Relaxed structures: KI

In KI, one I atom in 16 was replaced by Cl, Se or Te. All runs used one cell of 32 atoms, in which the atoms and the lattice relaxed.

Cl substituting for I in KI (Fm-3m), 1 in 16, relaxed in PBE (VASP):
{"group": "Im-3m", "cell": {"a": 14.287}, "sites": [["Cl", "2a", 0, 0, 0], ["I", "6b", 0, 0, 0.5], ["I", "24h", 0, 0.2486, 0.2486], ["K", "8c", 0.25, 0.25, 0.25], ["K", "12d", 0, 0.25, 0.5], ["K", "12e", 0, 0, 0.2372]]}

Se substituting for I in KI (Fm-3m), 1 in 16, spin-polarized, relaxed in PBE (VASP):
{"group": "Im-3m", "cell": {"a": 14.335}, "sites": [["I", "6b", 0, 0, 0.5], ["I", "24h", 0, 0.2495, 0.2495], ["K", "8c", 0.25, 0.25, 0.25], ["K", "12d", 0, 0.25, 0.5], ["K", "12e", 0, 0, 0.2449], ["Se", "2a", 0, 0, 0]]}

Te substituting for I in KI (Fm-3m), 1 in 16, spin-polarized, relaxed in PBE (VASP):
{"group": "Im-3m", "cell": {"a": 14.385}, "sites": [["I", "6b", 0, 0, 0.5], ["I", "24h", 0, 0.2503, 0.2503], ["K", "8c", 0.25, 0.25, 0.25], ["K", "12d", 0, 0.25, 0.5], ["K", "12e", 0, 0, 0.2517], ["Te", "2a", 0, 0, 0]]}
